Relaxed structures: RhCo

Films of RhCo were cut with (001), (110) or (101) faces. Each has the bulk's composition, and bare surfaces. Indices refer to the conventional cell of the ordered crystal (I41/amd). On the cubic axes of the simpler crystal in which Co and Rh aren't told apart, (001) is of the type {100}, (110) is of the type {110} and (101) is of the type {210}. The in-plane lattice was held at the bulk's, and all atoms relaxed.

The (001) surface of RhCo (I41/amd), 12.9 Å film, spin-polarized, relaxed in PBEsol:
14
Lattice="3.6193 0 0 0 3.6193 0 0 0 24.0218" pbc="T T F"
Rh 1.81 1.81 6.492
Co 0 0 6.62
Rh 1.81 0 8.33
Co 0 1.81 8.3
Rh 0 0 10.185
Co 1.81 1.81 10.182
Co 1.81 0 12.011
Rh 0 1.81 12.011
Co 0 0 13.84
Rh 1.81 1.81 13.837
Rh 1.81 0 15.691
Co 0 1.81 15.722
Co 1.81 1.81 17.402
Rh 0 0 17.53

The (001) surface of RhCo (I41/amd), 12.9 Å film, spin-polarized, relaxed in r2SCAN (doubtful):
14
Lattice="3.6574 0 0 0 3.6574 0 0 0 24.0218" pbc="T T F"
Rh 1.829 1.829 6.289
Co 0 0 6.41
Rh 1.829 0 8.195
Co 0 1.829 8.154
Rh 0 0 10.111
Co 1.829 1.829 10.111
Co 1.829 0 12.011
Rh 0 1.829 12.011
Co 0 0 13.911
Rh 1.829 1.829 13.911
Rh 1.829 0 15.827
Co 0 1.829 15.868
Co 1.829 1.829 17.612
Rh 0 0 17.732

The (110) surface of RhCo (I41/amd), 10.2 Å film, spin-polarized, relaxed in PBEsol:
16
Lattice="4.4774 0 0 -1.5518 4.1999 0 0 0 21.9573" pbc="T T F"
Co 2.239 0 6.607
Rh -0.776 2.1 6.577
Co 0 0 7.69
Rh 1.463 2.1 7.721
Rh 2.239 0 9.084
Co -0.776 2.1 9.052
Rh 0 0 10.34
Co 1.463 2.1 10.313
Co 2.239 0 11.644
Rh -0.776 2.1 11.617
Co 0 0 12.906
Rh 1.463 2.1 12.873
Rh 2.239 0 14.237
Co -0.776 2.1 14.267
Rh 0 0 15.381
Co 1.463 2.1 15.35

The (110) surface of RhCo (I41/amd), 10.2 Å film, spin-polarized, relaxed in r2SCAN (doubtful):
16
Lattice="4.6081 -0.0581 0 -1.6516 4.3023 0 0 0 21.9573" pbc="T T F"
Co 2.304 -0.029 6.624
Rh -0.826 2.151 6.557
Co 0 0 7.693
Rh 1.478 2.122 7.679
Co -0.826 2.151 9.026
Rh 2.304 -0.029 9.067
Rh 0 0 10.319
Co 1.478 2.122 10.286
Rh -0.826 2.151 11.638
Co 2.304 -0.029 11.672
Co 0 0 12.932
Rh 1.478 2.122 12.89
Rh 2.304 -0.029 14.278
Co -0.826 2.151 14.264
Co 1.478 2.122 15.333
Rh 0 0 15.4

The (101) surface of RhCo (I41/amd), 13.0 Å film, spin-polarized, relaxed in PBEsol:
16
Lattice="4.4774 0 0 -1.4628 3.3105 0 0 0 25.1755" pbc="T T F"
Co 2.18 2.942 6.663
Rh 1.46 0.645 7.296
Rh 3.696 1.633 8.099
Co 1.431 2.611 8.91
Co 0.69 0.305 9.727
Rh 2.931 1.295 10.562
Rh 0.687 2.282 11.368
Co 2.92 3.269 12.183
Co 2.156 0.952 12.992
Rh -0.089 1.939 13.807
Rh 2.144 2.926 14.614
Co 1.371 0.606 15.449
Co 3.644 1.61 16.266
Rh 1.379 2.588 17.077
Rh 0.601 0.266 17.88
Co 2.896 1.279 18.513

The (101) surface of RhCo (I41/amd), 13.0 Å film, spin-polarized, relaxed in r2SCAN (doubtful):
16
Lattice="4.6081 0.0369 0 -1.4782 3.3454 0 0 0 25.1755" pbc="T T F"
Co 2.361 3.043 6.616
Rh 1.582 0.699 7.249
Rh -0.715 1.683 8.038
Co 1.56 2.688 8.872
Co 0.769 0.34 9.696
Rh 3.067 1.355 10.53
Rh 0.754 2.333 11.352
Co 3.043 3.344 12.182
Co 2.215 0.979 12.993
Rh -0.104 1.953 13.823
Rh 2.192 2.968 14.646
Co 1.359 0.601 15.48
Co 3.699 1.634 16.303
Rh 1.366 2.603 17.137
Rh 0.546 0.241 17.927
Co 2.897 1.28 18.559
